Relaxed structures: SnS2

Superlattices of SnS2 and TiS2 were built with (001) interfaces. Each has n planes of Sn and then n of Ti, and n was varied. Each stands free: its atoms and lattice relaxed, so the two kinds of layer share one in-plane lattice. The two pure crystals are given unstrained, in the same structure.

TiSnS4 (I-4), 1 + 1 superlattice, relaxed in r2SCAN (VASP):
{"group": "I-4", "cell": {"a": 5.631, "c": 10.162}, "sites": [["S", "8g", 0.2393, 0.7439, 0.3693], ["Sn", "2a", 0, 0, 0], ["Ti", "2c", 0, 0.5, 0.25]]}

TiSnS4 (I-4), 1 + 1 superlattice, relaxed in PBEsol (VASP):
{"group": "I-4", "cell": {"a": 5.467, "c": 10.143}, "sites": [["S", "8g", 0.238, 0.7579, 0.3683], ["Sn", "2a", 0, 0, 0], ["Ti", "2c", 0, 0.5, 0.25]]}

TiSnS4 (P2221), 2 + 2 superlattice, relaxed in PBEsol (VASP):
{"group": "P222_1", "cell": {"a": 5.52, "b": 10.034, "c": 5.495}, "sites": [["S", "2a", 0.267, 0, 0], ["S", "2b", 0.2521, 0.5, 0], ["S", "4e", 0.2662, 0.2616, 0.5045], ["Sn", "2c", 0, 0.1318, 0.25], ["Ti", "2d", 0.5, 0.3838, 0.25]]}

TiS2 (I-42d), relaxed in r2SCAN (VASP):
{"group": "I-42d", "cell": {"a": 5.551, "c": 10.062}, "sites": [["S", "8d", 0.2314, 0.25, 0.125], ["Ti", "4a", 0, 0, 0]]}
